Relaxed structures: HfMnSi

The amount of As in HfMnSi was varied, by putting it in place of one Si atom in cells of 24 and 12 atoms. In each cell the atoms and the lattice relaxed.

HfMnSi (Pnma), spin-polarized, relaxed in PBEsol:
{"group": "Pnma", "cell": {"a": 6.45, "b": 3.619, "c": 7.506}, "sites": [["Hf", "4c", 0.027, 0.25, 0.8207], ["Mn", "4c", 0.1416, 0.25, 0.4347], ["Si", "4c", 0.2258, 0.75, 0.6226]]}

As substituting for Si in HfMnSi (Pnma), 12.5% As, spin-polarized, relaxed in PBEsol:
24
Lattice="0 -7.2641 0 6.4507 -3.6321 0.0082 0.0096 3.6321 7.5088" pbc="T T T"
Mn 4.125 -6.356 0.466
Mn 4.138 -2.724 0.496
Si 1.773 -6.356 0.929
Si 1.763 -2.724 0.909
Hf 6.286 -8.182 1.345
Hf 6.286 -4.53 1.345
Hf 3.034 -4.52 2.411
Hf 3.034 -0.928 2.411
As 4.967 -6.356 2.83
Si 4.993 -2.724 2.827
Mn 0.93 -2.724 3.271
Mn 0.912 0.908 3.27
Mn 5.559 -8.196 4.263
Mn 5.559 -4.516 4.263
Si 1.471 -4.54 4.686
Si 1.471 -0.908 4.686
Hf 3.395 -6.356 5.121
Hf 3.413 -2.724 5.104
Hf 0.192 -2.724 6.173
Hf 0.18 0.908 6.165
Si 4.695 -4.545 6.591
Si 4.695 -0.903 6.591
Mn 2.327 -4.534 7.025
Mn 2.327 -0.914 7.025

As substituting for Si in HfMnSi (Pnma), 25% As, spin-polarized, relaxed in PBEsol:
12
Lattice="0 -3.6346 0 -6.4644 0 -0.0159 -0.0186 0 -7.5258" pbc="T T T"
Mn -2.358 -2.726 -7.072
Si -4.72 -2.726 -6.621
Hf -0.179 -0.909 -6.201
Hf -3.466 -0.909 -5.123
As -1.508 -2.726 -4.714
Mn -5.553 -2.726 -4.254
Mn -0.888 -0.909 -3.252
Si -4.99 -0.909 -2.833
Hf -3.062 -2.726 -2.407
Hf -6.281 -2.726 -1.349
Si -1.76 -0.909 -0.933
Mn -4.132 -0.909 -0.493
